Computed properties of Zr5VC2N4 (P-6m2)

Zr5VC2N4 was built from Zr5TaC2N4 (P-6m2; itself made from ZrN by substitution) by replacing Ta by V.

Method
r2SCAN: meta-GGA DFT, gave the structure
PBEsol: plane-wave DFT, relaxed for itself

Computing times, on virtual CPUs of a shared AMD EPYC server
Method | k-points | One run
r2SCAN | 11×11×2 | 77 s on 1 CPU
PBEsol | 11×11×2 | 46 s on 1 CPU
r2SCAN+SOC | 11×11×2 | 2.3 min on 1 CPU
HSE06 | 10×10×2 | 74 s on 4 CPUs
PBEsol+DMFT (w2dynamics) | 14×14×2 | not given
One run is the wall time to compute the 12-atom cell from scratch, at fixed geometry with those k-points, plus any analysis of its bands, orbitals and charges, which differs between methods. DMFT's k-points and times are for primitive cells, which can have fewer atoms, and one run covers its bands and all the iterations of its loop.

The formation energy's elemental references include diamond-cubic C. The resistivity is only the part that phonons cause in a perfect, ordered crystal, by the Boltzmann equation with harmonic phonons and no thermal expansion. In tests, half of 74 compounds measured 1.1 to 2 times r2SCAN's value, or 1.2 to 2.1 times PBEsol's, in part from their defects. A quarter measured more, carbides often several times as much, and a few about a third less than was computed. The mean over directions is the inverse of the mean conductivity, and is near a polycrystal's value.

Structure
The crystal is hexagonal (P-6m2). Its primitive cell in POSCAR format:
Zr5VC2N4
1.0
3.1576 0 0
-1.5788 2.7346 0
0 0 16.4214
C N Zr V
2 4 5 1
Direct
0 0 0.2552
0 0 0.7448
0 0 0.9173
0 0 0.0827
0 0 0.427
0 0 0.573
0.3333 0.6667 0
0.6667 0.3333 0.1704
0.3333 0.6667 0.3371
0.3333 0.6667 0.6629
0.6667 0.3333 0.8296
0.6667 0.3333 0.5

Properties
Property | Method and value
Formation energy (eV/atom) | r2SCAN gives −1.340, PBEsol gives −1.305
Volume per atom (Å³) | r2SCAN gives 11.82, PBEsol gives 11.54
Resistivity from phonons at 300 K (mean over directions), in μΩ cm | r2SCAN gives 42.5, PBEsol gives 35.0
Bulk modulus (GPa) | PBEsol gives 253

It has no band gap in r2SCAN, and the states at the Fermi level are mainly Zr d and V d. It has none in HSE06 either. Dynamical mean-field theory (PBEsol+DMFT in w2dynamics; U = 5.8 eV and J = 0.64 eV on V d; a static U of 6 eV on N p) describes the paramagnet at 600 K. Such results depend on U and J, and some true Mott insulators stay metals. The paramagnet is a Fermi liquid. It has a mass enhancement of 1.1 and no large unscreened d moment.

Stability
At 0 K, r2SCAN finds no imaginary vibration in a supercell of 600 atoms.